Relaxed structures: VAu2

In VAu2, every Au atom was replaced by Cu, Zn or Ag. Each began in the structure of VAu2, and the atoms and the lattice relaxed within its symmetry.

VCu2 (Immm), relaxed in r2SCAN (VASP):
{"group": "Immm", "cell": {"a": 2.455, "b": 3.877, "c": 7.566}, "sites": [["Cu", "4j", 0, 0.5, 0.1681], ["V", "2b", 0, 0.5, 0.5]]}

VZn2 (C2/m), held on the lattice of VAu2, spin-polarized, relaxed in r2SCAN (VASP) (doubtful):
{"group": "C2/m", "cell": {"a": 4.834, "b": 8.478, "c": 4.871, "beta": 104.23}, "sites": [["V", "4i", 0.2497, 0.5, 0.7499], ["Zn", "8j", 0.2498, 0.1663, 0.75]]}

VZn2 (C2/m), held on the lattice of VAu2, spin-polarized, relaxed in PBEsol (VASP):
{"group": "C2/m", "cell": {"a": 4.843, "b": 8.348, "c": 4.869, "beta": 107.28}, "sites": [["V", "4i", 0.2498, 0.5, 0.7501], ["Zn", "8j", 0.2498, 0.165, 0.7499]]}
